Relaxed structures: BaSr3La2O6

In BaSr3La2O6, every La atom was replaced by Sc, Y or Ce. Each began in the structure of BaSr3La2O6, and the atoms and the lattice relaxed within its symmetry.

BaSr3La2O6 (C2), relaxed in PBEsol (VASP):
{"group": "C2", "cell": {"a": 6.326, "b": 10.974, "c": 6.319, "beta": 109.37}, "sites": [["Ba", "2a", 0, 0.1684, 0], ["La", "2a", 0, 0.5, 0], ["La", "2b", 0, 0.0007, 0.5], ["O", "4c", 0.2369, 0.658, 0.2553], ["O", "4c", 0.2397, 0.8484, 0.7406], ["O", "4c", 0.2408, 0.4934, 0.7428], ["Sr", "2a", 0, 0.8327, 0], ["Sr", "2b", 0, 0.3313, 0.5], ["Sr", "2b", 0, 0.6672, 0.5]]}

BaSr3Sc2O6 (C2), held on the lattice of BaSr3La2O6, relaxed in PBEsol (VASP):
{"group": "C2", "cell": {"a": 6.326, "b": 10.973, "c": 6.319, "beta": 109.37}, "sites": [["Ba", "2a", 0, 0.1641, 0], ["O", "4c", 0.2008, 0.4848, 0.7895], ["O", "4c", 0.2025, 0.646, 0.2149], ["O", "4c", 0.2063, 0.868, 0.7105], ["Sc", "2a", 0, 0.5195, 0], ["Sc", "2b", 0, 0.9893, 0.5], ["Sr", "2a", 0, 0.8371, 0], ["Sr", "2b", 0, 0.3328, 0.5], ["Sr", "2b", 0, 0.6596, 0.5]]}
